Crystal record: Sn3Pb3Se3TeS2 (Amm2)

This crystal was modelled from SnGeSeTe (Amm2; itself made from GeTe by substitution) by replacing 66.7% of the Te by S in an ordered pattern, then replacing Ge by Pb.

How was it computed?
Structure relaxed by PBEsol in the program VASP. Relaxed separately: the machine-learned potential MACE-MPA-0 and revTPSS (VASP).

Computing times, on virtual CPUs of a shared server
Method | k-points | One run
PBEsol (VASP) | 5×6×6 | not given
revTPSS (VASP) | 5×6×6 | not given
HSE06@PBE (GPAW) | 3×3×3 | 9.3 min on 4 CPUs
MACE-MPA-0 | n/a | under 1 s on 1 CPU
One run is the wall time to compute the 12-atom cell from scratch, at fixed geometry with those k-points, plus any analysis of its bands, orbitals and charges, which differs between methods.

A machine-learned potential finds that this structure, once disturbed, distorts and gains at least 7 meV per atom. Spin-orbit coupling is left out of the properties listed below, though the crystal holds Pb and Te. The formation energy's elemental references include the S8 molecule.

Where are the atoms?
data_Sn3Pb3Se3TeS2
_symmetry_space_group_name_H-M 'Amm2'
_symmetry_Int_Tables_number 38
_cell_length_a 6.043
_cell_length_b 6.053
_cell_length_c 18.231
_cell_angle_alpha 90
_cell_angle_beta 90
_cell_angle_gamma 90
loop_
_atom_site_label
_atom_site_fract_x
_atom_site_fract_y
_atom_site_fract_z
Pb1 0 0 0.9943
Pb2 0 0 0.6672
Pb3 0.5 0 0.1716
Se1 0.5 0 0.3329
Se2 0 0 0.8301
Se3 0 0 0.4978
Sn1 0 0 0.34
Sn2 0.5 0 0.5093
Sn3 0.5 0 0.8438
S1 0.5 0 0.6563
S2 0.5 0 0.9913
Te1 0 0 0.1654

What does the calculation predict?
Method | Band gap (eV) | Formation energy (eV/atom) | Volume per atom (Å³)
PBEsol | 0.14 | −0.425 | 27.79
MACE-MPA-0 | n/a | −0.439 | 29.61
revTPSS | 0.17 | n/a | 28.52

The PBEsol gap is so narrow that the bands may be crossed or inverted.

What is known of its stability?
At 0 K, MACE-MPA-0 finds it unstable, with imaginary vibration at the zone centre (down to 96i cm⁻¹).